Relaxed structures: TaNb2P3

The Nb and Ta atoms of TaNb2P3 were arranged in different patterns on the sites that they share. All patterns used one cell of 12 atoms with 6 of these sites, and the atoms and the lattice relaxed.

TaNb2P3 (Cm), Cm order with 25% unlike pairs, relaxed in PBEsol (GPAW):
{"group": "Cm", "cell": {"a": 11.766, "b": 3.317, "c": 9.952, "beta": 106.37}, "sites": [["Nb", "2a", 0.0001, 0.5, 0.1671], ["Nb", "2a", 0.2499, 0.5, 0.7505], ["Nb", "2a", 0.25, 0.5, 0.083], ["Nb", "2a", 0.5, 0, 0.833], ["P", "2a", 0.1672, 0, 0.5562], ["P", "2a", 0.1676, 0, 0.8893], ["P", "2a", 0.1676, 0, 0.222], ["P", "2a", 0.4172, 0.5, 0.3055], ["P", "2a", 0.4172, 0.5, 0.6393], ["P", "2a", 0.418, 0.5, 0.9726], ["Ta", "2a", 0.2498, 0.5, 0.4164], ["Ta", "2a", 0.4996, 0, 0.4997]]}

TaNb2P3 (Cm), Cm order with 50% unlike pairs, relaxed in PBEsol (GPAW):
{"group": "Cm", "cell": {"a": 11.767, "b": 3.317, "c": 9.952, "beta": 106.37}, "sites": [["Nb", "2a", 0.0004, 0.5, 0.1667], ["Nb", "2a", 0.0007, 0.5, 0.8335], ["Nb", "2a", 0.2503, 0.5, 0.4169], ["Nb", "2a", 0.2504, 0.5, 0.75], ["P", "2a", 0.1678, 0, 0.5559], ["P", "2a", 0.168, 0, 0.2229], ["P", "2a", 0.1682, 0, 0.8891], ["P", "2a", 0.4179, 0.5, 0.306], ["P", "2a", 0.418, 0.5, 0.6394], ["P", "2a", 0.4181, 0.5, 0.9724], ["Ta", "2a", 0.0002, 0.5, 0.5001], ["Ta", "2a", 0.2507, 0.5, 0.0835]]}

TaNb2P3 (Cm), Cm order with 42% unlike pairs, relaxed in PBEsol (GPAW):
{"group": "Cm", "cell": {"a": 11.764, "b": 3.322, "c": 9.938, "beta": 106.35}, "sites": [["Nb", "2a", 0.0007, 0.5, 0.8335], ["Nb", "2a", 0.2503, 0.5, 0.4167], ["Nb", "2a", 0.2504, 0.5, 0.0832], ["Nb", "2a", 0.2505, 0.5, 0.7503], ["P", "2a", 0.1679, 0, 0.2225], ["P", "2a", 0.168, 0, 0.5561], ["P", "2a", 0.1682, 0, 0.8893], ["P", "2a", 0.4176, 0.5, 0.3059], ["P", "2a", 0.4181, 0.5, 0.6393], ["P", "2a", 0.4182, 0.5, 0.9726], ["Ta", "2a", 0.0004, 0.5, 0.167], ["Ta", "2a", 0.0005, 0.5, 0.4999]]}
